Relaxed structures: NaAg2Br2I

One point defect at a time was put into NaAg2Br2I: I vacancy; Ag interstitial. The perfect cell has 24 atoms. Its lattice was held, and the atoms relaxed.

A neutral I vacancy in NaAg2Br2I (P3m1), 24-atom cell, spin-polarized, relaxed in PBEsol (VASP):
{"group": "P3m1", "cell": {"a": 8.419, "c": 9.976}, "sites": [["Ag", "1a", 0, 0, 0.0084], ["Ag", "1b", "1/3", "2/3", 0.6981], ["Ag", "3d", 0.2255, 0.1127, 0.6308], ["Ag", "3d", 0.5, 0, 0.9831], ["Br", "1b", "1/3", "2/3", 0.1341], ["Br", "1c", "2/3", "1/3", 0.8744], ["Br", "3d", 0.1591, 0.3183, 0.8424], ["Br", "3d", 0.3229, 0.1614, 0.1696], ["I", "3d", 0.5034, 0.0067, 0.5366], ["Na", "1c", "2/3", "1/3", 0.3136], ["Na", "3d", 0.1729, 0.3458, 0.3217]]}

A neutral Ag interstitial in NaAg2Br2I (P3m1), 24-atom cell, relaxed in PBEsol (VASP):
25
Lattice="8.4194 0 0 -4.2097 7.2914 0 0 0 9.976" pbc="T T T"
Ag 0.067 0.052 0.364
Br 2.246 1.306 1.466
Br 6.326 1.298 1.496
Br 4.28 4.837 1.477
Br 0.095 4.907 1.501
Na 0.08 2.528 3.005
Na -1.981 6.102 2.982
Na 2.139 6.098 3.023
Na 4.275 2.483 3.178
I 0.082 0.047 4.798
I 4.269 0.007 5.095
I -1.994 3.727 5.085
I 2.136 3.711 5.103
Ag 6.269 1.337 6.633
Ag 2.361 1.373 6.738
Ag 4.281 4.726 6.692
Ag 0.071 4.912 6.799
Ag 0.097 0.045 7.606
Br 4.348 2.472 8.394
Br 2.053 6.048 8.447
Br 0.079 2.636 8.454
Br -1.882 6.044 8.461
Ag 4.298 0.061 9.905
Ag -2.018 3.694 9.931
Ag 2.222 3.677 9.865
